Relaxed structures: C17Fe5NiO16

In C17Fe5NiO16, every Ni atom was replaced by Pd or Pt. Each began in the structure of C17Fe5NiO16, and the atoms and the lattice relaxed within its symmetry.

C17Fe5NiO16 (P-1), relaxed in rVV10:
{"group": "P-1", "cell": {"a": 8.863, "b": 9.408, "c": 15.157, "alpha": 85.82, "beta": 84.97, "gamma": 63.33}, "sites": [["C", "2i", 0.0229, 0.0644, 0.3668], ["C", "2i", 0.0246, 0.8504, 0.8038], ["C", "2i", 0.0827, 0.4051, 0.7035], ["C", "2i", 0.0885, 0.5705, 0.1085], ["C", "2i", 0.1235, 0.5802, 0.4306], ["C", "2i", 0.1411, 0.8198, 0.0588], ["C", "2i", 0.1597, 0.1825, 0.5941], ["C", "2i", 0.1599, 0.139, 0.8679], ["C", "2i", 0.1608, 0.765, 0.2571], ["C", "2i", 0.2265, 0.934, 0.7199], ["C", "2i", 0.271, 0.3794, 0.2778], ["C", "2i", 0.3095, 0.9982, 0.1253], ["C", "2i", 0.3598, 0.7827, 0.4536], ["C", "2i", 0.435, 0.8455, 0.2746], ["C", "2i", 0.4451, 0.4394, 0.1513], ["C", "2i", 0.4878, 0.4884, 0.3184], ["C", "2i", 0.4933, 0.2951, 0.8772], ["Fe", "2i", 0.0019, 0.0167, 0.7314], ["Fe", "2i", 0.0222, 0.6994, 0.3364], ["Fe", "2i", 0.0583, 0.7514, 0.1559], ["Fe", "2i", 0.3157, 0.8243, 0.185], ["Fe", "2i", 0.3186, 0.5425, 0.246], ["Ni", "2i", 0.2741, 0.7839, 0.3512], ["O", "2i", 0.0114, 0.1383, 0.4274], ["O", "2i", 0.0543, 0.7363, 0.8475], ["O", "2i", 0.1022, 0.4588, 0.0748], ["O", "2i", 0.1525, 0.4741, 0.725], ["O", "2i", 0.1678, 0.8604, 0.9873], ["O", "2i", 0.1828, 0.5002, 0.4922], ["O", "2i", 0.2473, 0.2689, 0.2945], ["O", "2i", 0.2742, 0.1196, 0.5447], ["O", "2i", 0.2999, 0.0741, 0.8852], ["O", "2i", 0.316, 0.1052, 0.086], ["O", "2i", 0.3652, 0.3653, 0.9159], ["O", "2i", 0.3725, 0.8702, 0.7161], ["O", "2i", 0.3918, 0.5646, 0.6419], ["O", "2i", 0.4234, 0.7809, 0.5167], ["O", "2i", 0.4551, 0.1292, 0.7047], ["O", "2i", 0.4775, 0.633, 0.909]]}

C17Fe5PdO16 (P-1), relaxed in rVV10:
{"group": "P-1", "cell": {"a": 9.022, "b": 9.246, "c": 14.981, "alpha": 86.41, "beta": 87.03, "gamma": 64.37}, "sites": [["C", "2i", 0.0118, 0.1302, 0.1881], ["C", "2i", 0.0327, 0.0675, 0.3632], ["C", "2i", 0.0556, 0.429, 0.7071], ["C", "2i", 0.1194, 0.5521, 0.1025], ["C", "2i", 0.127, 0.1919, 0.6034], ["C", "2i", 0.1278, 0.1713, 0.8707], ["C", "2i", 0.1377, 0.5665, 0.4328], ["C", "2i", 0.1526, 0.8174, 0.0569], ["C", "2i", 0.1879, 0.7499, 0.2597], ["C", "2i", 0.1942, 0.9479, 0.7335], ["C", "2i", 0.2922, 0.3618, 0.2818], ["C", "2i", 0.3377, 0.9845, 0.1264], ["C", "2i", 0.4074, 0.7882, 0.4773], ["C", "2i", 0.456, 0.4182, 0.153], ["C", "2i", 0.4671, 0.8332, 0.2736], ["C", "2i", 0.4838, 0.3149, 0.8739], ["C", "2i", 0.4885, 0.5316, 0.6805], ["Fe", "2i", 0.0245, 0.9695, 0.2645], ["Fe", "2i", 0.0484, 0.6801, 0.3326], ["Fe", "2i", 0.0865, 0.7343, 0.1533], ["Fe", "2i", 0.3377, 0.8115, 0.1883], ["Fe", "2i", 0.3397, 0.5259, 0.2473], ["O", "2i", 0.0091, 0.1519, 0.4216], ["O", "2i", 0.0124, 0.7589, 0.8592], ["O", "2i", 0.1258, 0.4992, 0.7294], ["O", "2i", 0.1312, 0.4415, 0.0655], ["O", "2i", 0.171, 0.8706, 0.9871], ["O", "2i", 0.1851, 0.4887, 0.498], ["O", "2i", 0.237, 0.1222, 0.5561], ["O", "2i", 0.2649, 0.1174, 0.8886], ["O", "2i", 0.2723, 0.2476, 0.2996], ["O", "2i", 0.3362, 0.885, 0.735], ["O", "2i", 0.3505, 0.0895, 0.0866], ["O", "2i", 0.363, 0.3892, 0.9128], ["O", "2i", 0.3673, 0.5863, 0.6417], ["O", "2i", 0.4207, 0.1471, 0.7049], ["O", "2i", 0.4733, 0.6566, 0.9071], ["O", "2i", 0.4834, 0.7949, 0.5346], ["Pd", "2i", 0.3007, 0.7754, 0.3706]]}

C17Fe5PdO16 (P-1), relaxed in r2SCAN+D3(BJ):
{"group": "P-1", "cell": {"a": 8.968, "b": 9.269, "c": 14.975, "alpha": 86.21, "beta": 86.84, "gamma": 64.24}, "sites": [["C", "2i", 0.0121, 0.1252, 0.1907], ["C", "2i", 0.0329, 0.0603, 0.3634], ["C", "2i", 0.056, 0.4251, 0.7074], ["C", "2i", 0.1169, 0.5578, 0.1058], ["C", "2i", 0.126, 0.1913, 0.6061], ["C", "2i", 0.1284, 0.168, 0.8687], ["C", "2i", 0.1348, 0.57, 0.4306], ["C", "2i", 0.1507, 0.818, 0.0597], ["C", "2i", 0.1855, 0.7508, 0.2596], ["C", "2i", 0.1947, 0.948, 0.7325], ["C", "2i", 0.2883, 0.3702, 0.2806], ["C", "2i", 0.3345, 0.9826, 0.1276], ["C", "2i", 0.4051, 0.7854, 0.474], ["C", "2i", 0.4536, 0.4241, 0.1539], ["C", "2i", 0.4615, 0.8331, 0.2734], ["C", "2i", 0.4892, 0.3107, 0.8724], ["C", "2i", 0.4939, 0.5274, 0.6821], ["Fe", "2i", 0.0228, 0.9668, 0.2656], ["Fe", "2i", 0.0479, 0.6812, 0.3314], ["Fe", "2i", 0.0841, 0.7374, 0.155], ["Fe", "2i", 0.3331, 0.813, 0.1889], ["Fe", "2i", 0.3364, 0.5309, 0.2463], ["O", "2i", 0.0108, 0.7647, 0.8557], ["O", "2i", 0.0111, 0.1415, 0.4221], ["O", "2i", 0.126, 0.4943, 0.7291], ["O", "2i", 0.1291, 0.4477, 0.07], ["O", "2i", 0.1702, 0.8693, 0.9902], ["O", "2i", 0.1816, 0.4932, 0.4954], ["O", "2i", 0.2359, 0.1211, 0.5594], ["O", "2i", 0.2652, 0.1133, 0.8864], ["O", "2i", 0.268, 0.2577, 0.2985], ["O", "2i", 0.3362, 0.8834, 0.7336], ["O", "2i", 0.3475, 0.0861, 0.0878], ["O", "2i", 0.3686, 0.3832, 0.9112], ["O", "2i", 0.3734, 0.5827, 0.6433], ["O", "2i", 0.4265, 0.1471, 0.7059], ["O", "2i", 0.4748, 0.6504, 0.9052], ["O", "2i", 0.4795, 0.7912, 0.5314], ["Pd", "2i", 0.2995, 0.7744, 0.3682]]}

C17Fe5PdO16 (P-1), relaxed in r2SCAN+rVV10:
{"group": "P-1", "cell": {"a": 8.927, "b": 9.211, "c": 14.85, "alpha": 85.99, "beta": 86.74, "gamma": 64.13}, "sites": [["C", "2i", 0.0095, 0.1274, 0.1891], ["C", "2i", 0.0302, 0.0636, 0.364], ["C", "2i", 0.0558, 0.4264, 0.7074], ["C", "2i", 0.1173, 0.5572, 0.105], ["C", "2i", 0.1276, 0.1919, 0.6041], ["C", "2i", 0.1298, 0.1675, 0.8691], ["C", "2i", 0.1355, 0.5678, 0.4326], ["C", "2i", 0.1518, 0.82, 0.0594], ["C", "2i", 0.1854, 0.7511, 0.2603], ["C", "2i", 0.1974, 0.9471, 0.7322], ["C", "2i", 0.2894, 0.3676, 0.2814], ["C", "2i", 0.3353, 0.9855, 0.1279], ["C", "2i", 0.4061, 0.7859, 0.476], ["C", "2i", 0.4544, 0.4235, 0.1532], ["C", "2i", 0.4629, 0.8323, 0.2744], ["C", "2i", 0.4872, 0.3108, 0.8727], ["C", "2i", 0.4913, 0.5289, 0.6814], ["Fe", "2i", 0.0213, 0.9684, 0.2657], ["Fe", "2i", 0.0476, 0.6806, 0.3326], ["Fe", "2i", 0.0839, 0.7376, 0.1549], ["Fe", "2i", 0.3336, 0.8137, 0.1889], ["Fe", "2i", 0.3374, 0.5298, 0.2469], ["O", "2i", 0.0075, 0.1457, 0.423], ["O", "2i", 0.0141, 0.7626, 0.8589], ["O", "2i", 0.1251, 0.4964, 0.7302], ["O", "2i", 0.1297, 0.4464, 0.069], ["O", "2i", 0.1714, 0.873, 0.9895], ["O", "2i", 0.1829, 0.4901, 0.498], ["O", "2i", 0.238, 0.1216, 0.5568], ["O", "2i", 0.2676, 0.1129, 0.8866], ["O", "2i", 0.2688, 0.2543, 0.2993], ["O", "2i", 0.3398, 0.8833, 0.7334], ["O", "2i", 0.3488, 0.0903, 0.0884], ["O", "2i", 0.3653, 0.3842, 0.9112], ["O", "2i", 0.3696, 0.5842, 0.6427], ["O", "2i", 0.4235, 0.1495, 0.7048], ["O", "2i", 0.4743, 0.6503, 0.9069], ["O", "2i", 0.4819, 0.7919, 0.5333], ["Pd", "2i", 0.2993, 0.7747, 0.3698]]}

C17Fe5PtO16 (P-1), relaxed in rVV10:
{"group": "P-1", "cell": {"a": 8.995, "b": 9.263, "c": 14.986, "alpha": 86.58, "beta": 87.51, "gamma": 64.25}, "sites": [["C", "2i", 0.0138, 0.1285, 0.1883], ["C", "2i", 0.0296, 0.0703, 0.3629], ["C", "2i", 0.0514, 0.4267, 0.7075], ["C", "2i", 0.1184, 0.5509, 0.1026], ["C", "2i", 0.1224, 0.1919, 0.6022], ["C", "2i", 0.1281, 0.1711, 0.8738], ["C", "2i", 0.1421, 0.562, 0.4345], ["C", "2i", 0.1552, 0.8151, 0.0586], ["C", "2i", 0.1903, 0.7484, 0.2586], ["C", "2i", 0.1939, 0.9503, 0.7361], ["C", "2i", 0.2965, 0.3601, 0.282], ["C", "2i", 0.3414, 0.9838, 0.1279], ["C", "2i", 0.4069, 0.7859, 0.4755], ["C", "2i", 0.4565, 0.419, 0.1516], ["C", "2i", 0.4701, 0.8292, 0.2764], ["C", "2i", 0.4791, 0.5377, 0.6828], ["C", "2i", 0.4802, 0.3154, 0.8736], ["Fe", "2i", 0.0254, 0.9688, 0.2647], ["Fe", "2i", 0.0542, 0.6793, 0.3346], ["Fe", "2i", 0.0859, 0.7326, 0.1539], ["Fe", "2i", 0.3394, 0.8103, 0.1871], ["Fe", "2i", 0.3439, 0.5238, 0.2471], ["O", "2i", 0.0048, 0.1556, 0.4208], ["O", "2i", 0.0106, 0.7606, 0.8588], ["O", "2i", 0.1215, 0.497, 0.7301], ["O", "2i", 0.1305, 0.4405, 0.0655], ["O", "2i", 0.1713, 0.8678, 0.9884], ["O", "2i", 0.1886, 0.4834, 0.4995], ["O", "2i", 0.2338, 0.1221, 0.5559], ["O", "2i", 0.2649, 0.1157, 0.894], ["O", "2i", 0.2758, 0.2468, 0.2998], ["O", "2i", 0.3362, 0.8883, 0.7393], ["O", "2i", 0.3548, 0.0898, 0.0901], ["O", "2i", 0.3549, 0.5949, 0.6459], ["O", "2i", 0.3581, 0.39, 0.9113], ["O", "2i", 0.4136, 0.1514, 0.7074], ["O", "2i", 0.4747, 0.6537, 0.9093], ["O", "2i", 0.4748, 0.7925, 0.5375], ["Pt", "2i", 0.3087, 0.7745, 0.3688]]}

C17Fe5PtO16 (P-1), relaxed in r2SCAN+D3(BJ):
{"group": "P-1", "cell": {"a": 8.934, "b": 9.301, "c": 14.987, "alpha": 86.45, "beta": 87.32, "gamma": 63.95}, "sites": [["C", "2i", 0.0129, 0.1238, 0.1917], ["C", "2i", 0.0302, 0.0605, 0.3638], ["C", "2i", 0.0525, 0.4222, 0.7078], ["C", "2i", 0.1151, 0.5556, 0.1061], ["C", "2i", 0.1235, 0.1929, 0.6035], ["C", "2i", 0.1297, 0.1677, 0.8715], ["C", "2i", 0.1391, 0.5654, 0.4324], ["C", "2i", 0.1527, 0.8141, 0.0616], ["C", "2i", 0.1872, 0.7484, 0.2586], ["C", "2i", 0.1947, 0.9514, 0.7341], ["C", "2i", 0.2931, 0.3674, 0.2817], ["C", "2i", 0.337, 0.9798, 0.1291], ["C", "2i", 0.4031, 0.7828, 0.4722], ["C", "2i", 0.454, 0.4235, 0.1533], ["C", "2i", 0.4643, 0.8282, 0.2759], ["C", "2i", 0.4839, 0.534, 0.6839], ["C", "2i", 0.4851, 0.3132, 0.8722], ["Fe", "2i", 0.0238, 0.9654, 0.2658], ["Fe", "2i", 0.0525, 0.6808, 0.3339], ["Fe", "2i", 0.0829, 0.7345, 0.1559], ["Fe", "2i", 0.3349, 0.8097, 0.1877], ["Fe", "2i", 0.3404, 0.5276, 0.247], ["O", "2i", 0.0063, 0.1421, 0.4224], ["O", "2i", 0.0106, 0.7656, 0.854], ["O", "2i", 0.1223, 0.4914, 0.7301], ["O", "2i", 0.1276, 0.4456, 0.0703], ["O", "2i", 0.1696, 0.865, 0.9919], ["O", "2i", 0.1855, 0.4877, 0.4969], ["O", "2i", 0.235, 0.1243, 0.5574], ["O", "2i", 0.2664, 0.1105, 0.8916], ["O", "2i", 0.2719, 0.2562, 0.2998], ["O", "2i", 0.337, 0.8878, 0.7364], ["O", "2i", 0.3497, 0.0844, 0.0912], ["O", "2i", 0.3597, 0.5916, 0.6475], ["O", "2i", 0.3629, 0.3861, 0.9098], ["O", "2i", 0.4204, 0.1512, 0.7087], ["O", "2i", 0.4689, 0.789, 0.5343], ["O", "2i", 0.4762, 0.6491, 0.9066], ["Pt", "2i", 0.3062, 0.773, 0.3666]]}

C17Fe5PtO16 (P-1), relaxed in r2SCAN+rVV10:
{"group": "P-1", "cell": {"a": 8.892, "b": 9.236, "c": 14.868, "alpha": 86.24, "beta": 87.23, "gamma": 63.9}, "sites": [["C", "2i", 0.0099, 0.1257, 0.1906], ["C", "2i", 0.0277, 0.0637, 0.3646], ["C", "2i", 0.0522, 0.4243, 0.7076], ["C", "2i", 0.1151, 0.5553, 0.1052], ["C", "2i", 0.1244, 0.1928, 0.6023], ["C", "2i", 0.1313, 0.1669, 0.8721], ["C", "2i", 0.1396, 0.5631, 0.4344], ["C", "2i", 0.1538, 0.8165, 0.0613], ["C", "2i", 0.1869, 0.7487, 0.2592], ["C", "2i", 0.1981, 0.9503, 0.7337], ["C", "2i", 0.2937, 0.3652, 0.2823], ["C", "2i", 0.3372, 0.9837, 0.1294], ["C", "2i", 0.4046, 0.7824, 0.474], ["C", "2i", 0.4545, 0.4229, 0.1523], ["C", "2i", 0.4657, 0.8275, 0.2766], ["C", "2i", 0.4815, 0.5355, 0.6836], ["C", "2i", 0.4843, 0.3124, 0.8726], ["Fe", "2i", 0.0215, 0.9668, 0.2664], ["Fe", "2i", 0.0526, 0.6794, 0.335], ["Fe", "2i", 0.0824, 0.735, 0.1556], ["Fe", "2i", 0.3344, 0.8114, 0.1876], ["Fe", "2i", 0.3413, 0.5268, 0.2471], ["O", "2i", 0.0037, 0.1463, 0.4234], ["O", "2i", 0.0143, 0.7638, 0.8567], ["O", "2i", 0.1213, 0.4943, 0.7309], ["O", "2i", 0.1278, 0.4445, 0.0693], ["O", "2i", 0.1707, 0.869, 0.9911], ["O", "2i", 0.1862, 0.4849, 0.4997], ["O", "2i", 0.2366, 0.1228, 0.5562], ["O", "2i", 0.2689, 0.1098, 0.8921], ["O", "2i", 0.2722, 0.253, 0.3003], ["O", "2i", 0.3412, 0.8872, 0.7365], ["O", "2i", 0.3504, 0.0897, 0.092], ["O", "2i", 0.3562, 0.5934, 0.6473], ["O", "2i", 0.3608, 0.3863, 0.91], ["O", "2i", 0.4168, 0.1544, 0.7079], ["O", "2i", 0.4722, 0.7883, 0.5361], ["O", "2i", 0.476, 0.6492, 0.9085], ["Pt", "2i", 0.3061, 0.7729, 0.3679]]}
